MoSn2S5Se (P3m1)

The starting structure is that of SnS2 (P-3m1), with 1/6 of the S replaced by Se and 1/3 of the Sn replaced by Mo in one ordered arrangement.

The geometry is from rev-vdW-DF2 (VASP, 500 eV cutoff) under symmetry constraints. Single-point runs followed with the hybrid HSE06 (VASP). Values from r2SCAN+rVV10 (VASP) follow a separate relaxation.

Computing times, on virtual CPUs of a shared AMD EPYC server
Method | k-points | One run
rev-vdW-DF2 (VASP) | 10×10×2 | not given
r2SCAN+SOC (VASP) | 10×10×2 | not given
r2SCAN+rVV10 (VASP) | 10×10×2 | not given
HSEsol (VASP) | 6×6×1 | not given
HSE06 (VASP) | 10×10×2 | not given
PBEsol+DMFT (w2dynamics) | 10×10×2 | 9.6 min on 8 CPUs
One run is the wall time to compute the 9-atom cell from scratch, at fixed geometry with those k-points, plus any analysis of its bands, orbitals and charges, which differs between methods. HSE06 (VASP) takes its exact exchange from every second k-point along each axis. DMFT's k-points and times are for primitive cells, which can have fewer atoms, and one run covers its bands and all the iterations of its loop.

A machine-learned potential finds that this structure, once disturbed, distorts and gains at least 51 meV per atom. The formation energy's elemental references include the S8 molecule. HSE06 tends to make a metal's bands too wide and its moments too large, so a GGA is often nearer to measurement. The density of states is a broadened average over interpolated bands, and can be 20% or more from the value at the Fermi level itself.

Trigonal, P3m1 (No. 156), with a = 3.569 Å, c = 17.623 Å
S 1c (2/3, 1/3, 0.0892), 1c (2/3, 1/3, 0.4184), 1a (0, 0, 0.5740), 1c (2/3, 1/3, 0.7469), 1a (0, 0, 0.9160)
Se 1a (0, 0, 0.2510)
Mo 1b (1/3, 2/3, 0.3418)
Sn 1b (1/3, 2/3, 0.0024), 1b (1/3, 2/3, 0.6603)

Property | Method and value
Formation energy (eV/atom) | rev-vdW-DF2 gives −0.482, r2SCAN+rVV10 gives −0.539
Volume per atom (Å³) | rev-vdW-DF2 gives 21.60, r2SCAN+rVV10 gives 21.76
Density of states at E_F (states/eV per atom) | rev-vdW-DF2 gives 0.17, HSE06 gives 0.08, r2SCAN+rVV10 gives 0.15

It has no band gap in rev-vdW-DF2, and the states at the Fermi level are mainly Mo d. It has none in HSE06 either. Dynamical mean-field theory (PBEsol+DMFT in w2dynamics; U = 3.2 eV and J = 0.53 eV on Mo d; a static U of 3 eV on S p and 3 eV on Se p) describes the paramagnet at 600 K. Such results depend on U and J, and some true Mott insulators stay metals. The paramagnet is a Fermi liquid. It has a mass enhancement of 1.3 and no large unscreened d moment.